Relaxed structures: Al2Cd

The outermost plane of Cd on both faces of a (100) film of Al2Cd was replaced by Ge, In or Sn. The film has 18 atoms in its cell. They relaxed, at the in-plane lattice that an earlier step gave it.

A (100) film of Al2Cd, about 9 Å thick ({110} on the underlying cubic axes), relaxed in PBE (GPAW):
18
Lattice="12.3242 0 0 0 3.0378 0 0 0 20.5852" pbc="T T F"
Cd 0 1.519 6.481
Al 3.825 1.519 6.81
Al 8.5 1.519 6.81
Cd 6.162 0 7.683
Al 1.965 0 8.143
Al 10.359 0 8.143
Al 3.998 1.519 9.559
Al 8.326 1.519 9.559
Cd 0 1.519 9.761
Cd 6.162 0 10.825
Al 2.164 0 11.026
Al 10.16 0 11.026
Al 4.197 1.519 12.442
Al 8.127 1.519 12.442
Cd 0 1.519 12.902
Al 2.338 0 13.775
Al 9.987 0 13.775
Cd 6.162 0 14.104

A (100) film of Al2Cd, about 9 Å thick ({110} on the underlying cubic axes), with Ge for the outermost Cd, relaxed in PBE (GPAW):
18
Lattice="12.3242 0 0 0 3.0378 0 0 0 20.6658" pbc="T T F"
Al 3.775 1.519 6.844
Al 8.549 1.519 6.844
Ge 0 1.519 7.086
Cd 6.162 0 7.382
Al 1.955 0 8.244
Al 10.37 0 8.244
Al 3.984 1.519 9.577
Al 8.341 1.519 9.577
Cd 0 1.519 10.058
Cd 6.162 0 10.608
Al 2.179 0 11.088
Al 10.146 0 11.088
Al 4.208 1.519 12.422
Al 8.117 1.519 12.422
Cd 0 1.519 13.284
Ge 6.162 0 13.58
Al 2.387 0 13.822
Al 9.937 0 13.822

A (100) film of Al2Cd, about 9 Å thick ({110} on the underlying cubic axes), with In for the outermost Cd, relaxed in PBE (GPAW):
18
Lattice="12.3242 0 0 0 3.0378 0 0 0 20.6658" pbc="T T F"
In 0 1.519 6.576
Al 3.792 1.519 6.822
Al 8.532 1.519 6.822
Cd 6.162 0 7.639
Al 2.025 0 8.244
Al 10.299 0 8.244
Al 4.012 1.519 9.58
Al 8.313 1.519 9.58
Cd 0 1.519 9.835
Cd 6.162 0 10.831
Al 2.151 0 11.086
Al 10.174 0 11.086
Al 4.137 1.519 12.422
Al 8.187 1.519 12.422
Cd 0 1.519 13.027
Al 2.37 0 13.844
Al 9.954 0 13.844
In 6.162 0 14.09

A (100) film of Al2Cd, about 9 Å thick ({110} on the underlying cubic axes), with Sn for the outermost Cd, relaxed in PBE (GPAW):
18
Lattice="12.3242 0 0 0 3.0378 0 0 0 20.6658" pbc="T T F"
Sn 0 1.519 6.614
Al 3.809 1.519 6.826
Al 8.516 1.519 6.826
Cd 6.162 0 7.605
Al 2.014 0 8.211
Al 10.311 0 8.211
Al 4.018 1.519 9.598
Al 8.306 1.519 9.598
Cd 0 1.519 9.839
Cd 6.162 0 10.827
Al 2.144 0 11.068
Al 10.18 0 11.068
Al 4.149 1.519 12.455
Al 8.176 1.519 12.455
Cd 0 1.519 13.061
Al 2.354 0 13.839
Al 9.971 0 13.839
Sn 6.162 0 14.052
